Relaxed structures: Fe5Co2Ni

One point defect at a time was put into Fe5Co2Ni: Ni-on-Fe antisite (next to 1 Co, 5 Fe and 2 Ni); Ni vacancy. The perfect cell has 32 atoms. Its lattice was held, and the atoms relaxed.

Fe5Co2Ni (Pm), spin-polarized, relaxed in r2SCAN:
{"group": "Pm", "cell": {"a": 2.458, "b": 4.001, "c": 9.326, "beta": 94.78}, "sites": [["Co", "1a", 0.7506, 0, 0.2505], ["Co", "1b", 0.3739, 0.5, 0.1232], ["Fe", "1a", 0.0075, 0, 0.004], ["Fe", "1a", 0.5066, 0, 0.4989], ["Fe", "1b", 0.1174, 0.5, 0.3722], ["Fe", "1b", 0.6225, 0.5, 0.8762], ["Fe", "1b", 0.8717, 0.5, 0.6242], ["Ni", "1a", 0.2498, 0, 0.7509]]}

Fe5Co2Ni (Pm), spin-polarized, relaxed in PBEsol:
{"group": "Pm", "cell": {"a": 2.427, "b": 3.959, "c": 9.167, "beta": 94.74}, "sites": [["Co", "1a", 0.7561, 0, 0.2509], ["Co", "1b", 0.3688, 0.5, 0.1231], ["Fe", "1a", 0.5052, 0, 0.4992], ["Fe", "1a", 0.9974, 0, 0.0031], ["Fe", "1b", 0.1248, 0.5, 0.3734], ["Fe", "1b", 0.6342, 0.5, 0.8758], ["Fe", "1b", 0.8642, 0.5, 0.6236], ["Ni", "1a", 0.2493, 0, 0.751]]}

A neutral Ni-on-Fe antisite (next to 1 Co, 5 Fe and 2 Ni) in Fe5Co2Ni (Pm), 32-atom cell, spin-polarized, relaxed in r2SCAN:
32
Lattice="-4.9161 4.0014 -0.0113 -4.9161 -4.0014 -0.0113 1.6598 0 9.2975" pbc="T T T"
Fe -6.567 -2.001 1.141
Ni -4.136 -2.001 1.148
Fe -6.568 2.001 1.141
Fe -4.101 2.001 1.13
Ni -8.163 -0.029 2.314
Ni -5.697 -0.004 2.286
Ni -3.247 0.029 2.325
Ni -0.781 0.004 2.297
Fe -4.887 -2.001 3.459
Fe -2.45 -2.001 3.471
Fe -4.904 2.001 3.482
Fe -2.433 2.001 3.489
Fe -6.557 0.002 4.641
Fe -4.103 0 4.649
Fe -1.641 -0.002 4.652
Fe 0.813 0 4.661
Fe -5.706 -2.001 5.83
Fe -3.252 -2.001 5.815
Fe -5.709 2.001 5.823
Fe -3.249 2.001 5.831
Co -7.364 -0.003 6.954
Co -4.897 -0.004 6.956
Co -2.448 0.003 6.965
Co 0.019 0.004 6.967
Co -1.609 -2.001 8.103
Co -4.083 2.001 8.143
Co -1.619 2.001 8.142
Co -4.074 -2.001 8.151
Fe -5.741 0.012 9.252
Fe -3.272 -0.009 9.261
Fe -0.825 -0.012 9.263
Fe 1.644 0.009 9.272

A neutral Ni-on-Fe antisite (next to 1 Co, 5 Fe and 2 Ni) in Fe5Co2Ni (Pm), 32-atom cell, spin-polarized, relaxed in PBEsol:
32
Lattice="-4.8545 3.9593 -0.0137 -4.8545 -3.9593 -0.0137 1.644 0 9.1407" pbc="T T T"
Fe -6.502 -1.98 1.127
Ni -4.069 -1.98 1.098
Fe -6.497 1.98 1.114
Fe -4.069 1.98 1.118
Ni -8.064 -0.025 2.268
Ni -5.636 0.011 2.261
Ni -3.21 0.025 2.282
Ni -0.782 -0.011 2.274
Fe -4.814 -1.98 3.396
Fe -2.4 -1.98 3.414
Fe -4.813 1.98 3.43
Fe -2.388 1.98 3.441
Fe -6.476 0.001 4.558
Fe -4.051 -0.004 4.567
Fe -1.622 -0.001 4.572
Fe 0.804 0.004 4.581
Fe -5.648 -1.98 5.712
Fe -3.225 -1.98 5.709
Fe -5.647 1.98 5.694
Fe -3.224 1.98 5.718
Co -7.285 -0.006 6.828
Co -4.854 -0.003 6.836
Co -2.431 0.006 6.842
Co 0 0.003 6.849
Co -1.555 -1.98 7.943
Co -3.998 -1.98 8.017
Co -4.006 1.98 8.008
Co -1.575 1.98 8.008
Fe -3.21 -3.956 9.109
Fe -5.647 0.015 9.105
Fe -3.21 -0.004 9.109
Fe -0.792 -0.015 9.118

A neutral Ni vacancy in Fe5Co2Ni (Pm), 32-atom cell, spin-polarized, relaxed in r2SCAN:
31
Lattice="-4.9161 4.0014 -0.0113 -4.9161 -4.0014 -0.0113 1.6598 0 9.2975" pbc="T T T"
Fe -7.403 0 -0.007
Fe -6.496 -2.017 1.135
Fe -6.496 2.017 1.135
Fe -4.024 -2.087 1.185
Fe -4.024 2.087 1.185
Ni -5.794 0 2.301
Ni -3.293 0 2.299
Ni -0.79 0 2.322
Fe -2.507 -2.061 3.452
Fe -4.949 -1.978 3.484
Fe -4.949 1.978 3.484
Fe -2.507 2.061 3.452
Fe -8.999 0 4.56
Fe -1.643 0 4.625
Fe -6.54 0 4.66
Fe -4.087 0 4.653
Fe -5.707 -2.012 5.829
Fe -3.249 -2.006 5.815
Fe -5.707 2.012 5.829
Fe -3.249 2.006 5.815
Co -7.356 0 6.947
Co -4.896 0 6.966
Co -2.439 0 6.961
Co 0.018 0 6.962
Co -4.065 -1.99 8.134
Co -4.065 1.99 8.134
Co -1.612 -2.005 8.155
Co -1.612 2.005 8.155
Fe 1.63 0 9.241
Fe -3.271 0 9.277
Fe -0.829 0 9.256

A neutral Ni vacancy in Fe5Co2Ni (Pm), 32-atom cell, spin-polarized, relaxed in PBEsol:
31
Lattice="-4.8545 3.9593 -0.0137 -4.8545 -3.9593 -0.0137 1.644 0 9.1407" pbc="T T T"
Fe -7.288 0 0.03
Fe -4.836 0 0.004
Fe -6.431 -2.01 1.111
Fe -6.431 2.01 1.111
Fe -3.987 -2.062 1.164
Fe -3.987 2.062 1.164
Ni -5.748 0 2.267
Ni -3.245 0 2.262
Ni -0.737 0 2.266
Fe -2.459 -2.043 3.398
Fe -4.875 -1.945 3.43
Fe -4.875 1.945 3.43
Fe -2.459 2.043 3.398
Fe -8.887 0 4.454
Fe -1.628 0 4.53
Fe -6.465 0 4.585
Fe -4.043 0 4.575
Fe -5.655 -1.989 5.71
Fe -3.229 -1.987 5.704
Fe -5.655 1.989 5.71
Fe -3.229 1.987 5.704
Co -7.276 0 6.818
Co -2.42 0 6.837
Co 0.013 0 6.816
Co -4.851 0 6.865
Co -3.997 -1.97 7.999
Co -1.573 -1.986 8.02
Co -3.997 1.97 7.999
Co -1.573 1.986 8.02
Fe -8.063 0 9.056
Fe -0.782 0 9.096
